Relaxed structures: Na2Se

In Na2Se, a fraction x of the Se atoms was replaced by S. Every composition used one cell of 12 atoms with 4 of these sites, and the atoms and the lattice relaxed.

Na2Se (Fm-3m), relaxed in r2SCAN (VASP):
{"group": "Fm-3m", "cell": {"a": 6.763}, "sites": [["Na", "8c", 0.25, 0.25, 0.25], ["Se", "4a", 0, 0, 0]]}

Na2Se (Fm-3m), relaxed in N12 (VASP):
{"group": "Fm-3m", "cell": {"a": 6.768}, "sites": [["Na", "8c", 0.25, 0.25, 0.25], ["Se", "4a", 0, 0, 0]]}

Na2Se (Fm-3m), relaxed in TPSS (VASP):
{"group": "Fm-3m", "cell": {"a": 6.844}, "sites": [["Na", "8c", 0.25, 0.25, 0.25], ["Se", "4a", 0, 0, 0]]}

Na2Se (Fm-3m), relaxed in AM05 (SIESTA):
{"group": "Fm-3m", "cell": {"a": 6.843}, "sites": [["Na", "8c", 0.25, 0.25, 0.25], ["Se", "4a", 0, 0, 0]]}

Na8Se3S (Pm-3m), relaxed in r2SCAN (VASP):
{"group": "Pm-3m", "cell": {"a": 6.699}, "sites": [["Na", "8g", 0.2462, 0.2462, 0.2462], ["S", "1a", 0, 0, 0], ["Se", "3c", 0, 0.5, 0.5]]}

Na8Se3S (Pm-3m), relaxed in TPSS (VASP):
{"group": "Pm-3m", "cell": {"a": 6.785}, "sites": [["Na", "8g", 0.2472, 0.2472, 0.2472], ["S", "1a", 0, 0, 0], ["Se", "3c", 0, 0.5, 0.5]]}

Na4SeS (P4/mmm), relaxed in r2SCAN (VASP):
{"group": "P4/mmm", "cell": {"a": 4.683, "c": 6.635}, "sites": [["Na", "4i", 0, 0.5, 0.2421], ["S", "1a", 0, 0, 0], ["Se", "1d", 0.5, 0.5, 0.5]]}

Na4SeS (P4/mmm), relaxed in N12 (VASP):
{"group": "P4/mmm", "cell": {"a": 4.673, "c": 6.634}, "sites": [["Na", "4i", 0, 0.5, 0.2421], ["S", "1a", 0, 0, 0], ["Se", "1d", 0.5, 0.5, 0.5]]}

Na4SeS (P4/mmm), relaxed in TPSS (VASP):
{"group": "P4/mmm", "cell": {"a": 4.738, "c": 6.746}, "sites": [["Na", "4i", 0, 0.5, 0.2421], ["S", "1a", 0, 0, 0], ["Se", "1d", 0.5, 0.5, 0.5]]}

Na4SeS (P4/mmm), relaxed in AM05 (SIESTA):
{"group": "P4/mmm", "cell": {"a": 4.744, "c": 6.719}, "sites": [["Na", "4i", 0, 0.5, 0.2432], ["S", "1a", 0, 0, 0], ["Se", "1d", 0.5, 0.5, 0.5]]}

Na8SeS3 (Pm-3m), relaxed in r2SCAN (VASP):
{"group": "Pm-3m", "cell": {"a": 6.561}, "sites": [["Na", "8g", 0.2464, 0.2464, 0.2464], ["S", "3d", 0, 0, 0.5], ["Se", "1b", 0.5, 0.5, 0.5]]}

Na8SeS3 (Pm-3m), relaxed in TPSS (VASP):
{"group": "Pm-3m", "cell": {"a": 6.646}, "sites": [["Na", "8g", 0.2477, 0.2477, 0.2477], ["S", "3d", 0, 0, 0.5], ["Se", "1b", 0.5, 0.5, 0.5]]}

Na2S (Fm-3m), relaxed in r2SCAN (VASP):
{"group": "Fm-3m", "cell": {"a": 6.491}, "sites": [["Na", "8c", 0.25, 0.25, 0.25], ["S", "4a", 0, 0, 0]]}

Na2S (Fm-3m), relaxed in N12 (VASP):
{"group": "Fm-3m", "cell": {"a": 6.467}, "sites": [["Na", "8c", 0.25, 0.25, 0.25], ["S", "4a", 0, 0, 0]]}

Na2S (Fm-3m), relaxed in TPSS (VASP):
{"group": "Fm-3m", "cell": {"a": 6.578}, "sites": [["Na", "8c", 0.25, 0.25, 0.25], ["S", "4a", 0, 0, 0]]}

Na2S (Fm-3m), relaxed in AM05 (SIESTA):
{"group": "Fm-3m", "cell": {"a": 6.581}, "sites": [["Na", "8c", 0.25, 0.25, 0.25], ["S", "4a", 0, 0, 0]]}
